Relaxed structures: Ga4GeSe8

In Ga4GeSe8, every Se atom was replaced by O, S or Te. Each began in the structure of Ga4GeSe8, and the atoms and the lattice relaxed within its symmetry.

Ga4GeS8 (C2/m), held on the lattice of Ga4GeSe8, relaxed in PBE+D3(BJ):
{"group": "C2/m", "cell": {"a": 17.181, "b": 3.764, "c": 12.571, "beta": 126.27}, "sites": [["Ga", "4i", 0.0166, 0.5, 0.7105], ["Ga", "4i", 0.2217, 0.5, 0.3578], ["Ge", "2a", 0, 0, 0], ["S", "4i", 0.0518, 0.5, 0.9257], ["S", "4i", 0.0881, 0, 0.7066], ["S", "4i", 0.1524, 0.5, 0.4698], ["S", "4i", 0.1762, 0, 0.2163]]}
